Relaxed structures: SrRuIrGa2

One point defect at a time was put into SrRuIrGa2: Ir-on-Ga antisite; Ga-on-Ru antisite; Ru-on-Ir antisite. The perfect cell has 25 atoms. Its lattice was held, and the atoms relaxed.

A neutral Ir-on-Ga antisite in SrRuIrGa2 (I-4m2), 25-atom cell, relaxed in r2SCAN:
25
Lattice="-6.4381 -2.146 5.2079 -2.146 6.4381 -5.2079 -6.4381 -2.146 -5.2079" pbc="T T T"
Ir -8.568 2.163 -7.768
Ru -6.438 4.292 -7.822
Sr -10.739 2.16 -5.216
Sr -6.435 2.162 -5.209
Ga -8.584 0 -3.974
Ga -12.854 0.005 -3.839
Ga -4.314 -0.005 -3.839
Ga -8.58 4.268 -3.832
Ga -4.296 4.316 -3.832
Ru -8.53 -2.109 -2.634
Ir -10.697 -0.051 -2.642
Ir -6.471 0.051 -2.642
Ru -8.638 2.109 -2.634
Ir -6.438 4.292 -2.599
Ru -4.246 2.164 -2.534
Ga -10.693 -2.15 -1.386
Ga -6.427 -2.088 -1.371
Ga -10.741 2.088 -1.371
Ga -6.475 2.15 -1.386
Ir -2.146 2.146 -1.295
Sr -8.584 0 0.021
Sr -4.295 -0.016 -0.001
Sr -8.575 4.278 -0.008
Ir -8.6 -2.163 2.648
Ru -6.484 -0.018 2.674

A neutral Ir-on-Ga antisite in SrRuIrGa2 (I-4m2), 25-atom cell, relaxed in PBEsol:
25
Lattice="-6.3533 -2.1178 5.208 -2.1178 6.3533 -5.208 -6.3533 -2.1178 -5.208" pbc="T T T"
Ir -8.455 2.157 -7.774
Ru -6.353 4.236 -7.818
Sr -10.592 2.128 -5.22
Sr -6.354 2.129 -5.214
Ga -8.471 0 -4.024
Ga -12.68 0.004 -3.872
Ga -4.262 -0.004 -3.872
Ga -8.466 4.21 -3.864
Ga -4.24 4.261 -3.864
Ru -8.422 -2.069 -2.631
Ir -10.541 -0.052 -2.639
Ir -6.401 0.052 -2.639
Ru -8.52 2.069 -2.631
Ir -6.353 4.236 -2.596
Ru -4.212 2.133 -2.544
Ga -10.55 -2.123 -1.335
Ga -6.344 -2.052 -1.325
Ga -10.598 2.052 -1.325
Ga -6.392 2.123 -1.335
Ir -2.118 2.118 -1.304
Sr -8.471 0 0.044
Sr -4.234 -0.011 -0.006
Sr -8.468 4.225 -0.012
Ir -8.487 -2.157 2.642
Ru -6.377 -0.015 2.664

A neutral Ga-on-Ru antisite in SrRuIrGa2 (I-4m2), 25-atom cell, relaxed in r2SCAN:
{"group": "I-4", "cell": {"a": 9.597, "c": 10.416}, "sites": [["Ga", "2c", 0, 0.5, 0.25], ["Ga", "4e", 0, 0, 0.3658], ["Ga", "8g", 0.1024, 0.2991, 0.8613], ["Ga", "8g", 0.1027, 0.2938, 0.1227], ["Ir", "2d", 0, 0.5, 0.75], ["Ir", "8g", 0.0968, 0.7923, 0.2505], ["Ru", "8g", 0.1012, 0.8045, 0.752], ["Sr", "2a", 0, 0, 0], ["Sr", "8g", 0.0995, 0.2987, 0.5052]]}

A neutral Ga-on-Ru antisite in SrRuIrGa2 (I-4m2), 25-atom cell, relaxed in PBEsol:
{"group": "I-4", "cell": {"a": 9.471, "c": 10.416}, "sites": [["Ga", "2c", 0, 0.5, 0.25], ["Ga", "4e", 0, 0, 0.3704], ["Ga", "8g", 0.1022, 0.2988, 0.865], ["Ga", "8g", 0.1024, 0.2946, 0.1193], ["Ir", "2d", 0, 0.5, 0.75], ["Ir", "8g", 0.0967, 0.7928, 0.2507], ["Ru", "8g", 0.1018, 0.805, 0.7517], ["Sr", "2a", 0, 0, 0], ["Sr", "8g", 0.0994, 0.2992, 0.5056]]}

A neutral Ru-on-Ir antisite in SrRuIrGa2 (I-4m2), 25-atom cell, relaxed in r2SCAN:
{"group": "I-4", "cell": {"a": 9.597, "c": 10.416}, "sites": [["Ga", "4e", 0, 0, 0.1326], ["Ga", "8g", 0.0991, 0.3017, 0.3704], ["Ga", "8g", 0.0998, 0.299, 0.6344], ["Ir", "8g", 0.1022, 0.8017, 0.7492], ["Ru", "2c", 0, 0.5, 0.25], ["Ru", "2d", 0, 0.5, 0.75], ["Ru", "8g", 0.0987, 0.798, 0.2493], ["Sr", "2b", 0, 0, 0.5], ["Sr", "8g", 0.0999, 0.2998, 0.9982]]}

A neutral Ru-on-Ir antisite in SrRuIrGa2 (I-4m2), 25-atom cell, relaxed in PBEsol:
{"group": "I-4", "cell": {"a": 9.471, "c": 10.416}, "sites": [["Ga", "4e", 0, 0, 0.1295], ["Ga", "8g", 0.0985, 0.3027, 0.3771], ["Ga", "8g", 0.0997, 0.2975, 0.6329], ["Ir", "8g", 0.1045, 0.8031, 0.7487], ["Ru", "2c", 0, 0.5, 0.25], ["Ru", "2d", 0, 0.5, 0.75], ["Ru", "8g", 0.097, 0.7948, 0.2489], ["Sr", "2b", 0, 0, 0.5], ["Sr", "8g", 0.0998, 0.2996, 0.9964]]}
